Relaxed structures: NbWSi4

Films of NbWSi4 with (010) faces were cut to different thicknesses. Each has the bulk's composition, and bare surfaces. Indices refer to the conventional cell of the ordered crystal (Cmmm). On the tetragonal axes of the simpler crystal in which Nb and W aren't told apart, (010) is of the type {001}. The in-plane lattice was held at the bulk's, and all atoms relaxed.

The (010) surface of NbWSi4 (Cmmm), 4.0 Å film, relaxed in PBE (Quantum ESPRESSO):
6
Lattice="4.6028 0 0 0 4.6028 0 0 0 15.6801" pbc="T T F"
Si 0 0 6.614
Si 2.301 2.301 6.614
W 2.301 0 7.84
Nb 0 2.301 7.84
Si 0 0 9.067
Si 2.301 2.301 9.067

The (010) surface of NbWSi4 (Cmmm), 8.0 Å film, relaxed in PBE (Quantum ESPRESSO):
12
Lattice="4.6026 0 0 0 4.603 0 0 0 19.7022" pbc="T T F"
Si 0 0 6.651
Si 2.301 2.301 6.657
Nb 0 2.301 7.755
W 2.301 0 7.961
Si 0 0 9.22
Si 2.301 2.301 9.208
Si 2.301 0 10.494
Si 0 2.301 10.482
W 2.301 2.301 11.741
Nb 0 0 11.947
Si 2.301 0 13.045
Si 0 2.301 13.051

The (010) surface of NbWSi4 (Cmmm), 12.1 Å film, relaxed in PBE (Quantum ESPRESSO):
18
Lattice="4.6026 0 0 0 4.603 0 0 0 23.7242" pbc="T T F"
Si 0 0 6.665
Si 2.301 2.301 6.655
Nb 0 2.301 7.739
W 2.301 0 7.963
Si 0 0 9.212
Si 2.301 2.301 9.208
Si 2.301 0 10.525
Si 0 2.301 10.521
Nb 0 0 11.862
W 2.301 2.301 11.862
Si 2.301 0 13.199
Si 0 2.301 13.203
Si 0 0 14.513
Si 2.301 2.301 14.517
W 2.301 0 15.762
Nb 0 2.301 15.985
Si 0 0 17.06
Si 2.301 2.301 17.07

The (010) surface of NbWSi4 (Cmmm), 16.1 Å film, relaxed in PBE (Quantum ESPRESSO):
24
Lattice="4.6026 0 0 0 4.603 0 0 0 27.7463" pbc="T T F"
Si 0 0 6.679
Si 2.301 2.301 6.665
Nb 0 2.301 7.737
W 2.301 0 7.97
Si 0 0 9.222
Si 2.301 2.301 9.216
Si 2.301 0 10.537
Si 0 2.301 10.526
Nb 0 0 11.863
W 2.301 2.301 11.861
Si 2.301 0 13.203
Si 0 2.301 13.197
Si 0 0 14.549
Si 2.301 2.301 14.543
W 2.301 0 15.886
Nb 0 2.301 15.883
Si 0 0 17.221
Si 2.301 2.301 17.21
Si 2.301 0 18.53
Si 0 2.301 18.524
W 2.301 2.301 19.777
Nb 0 0 20.009
Si 2.301 0 21.082
Si 0 2.301 21.067
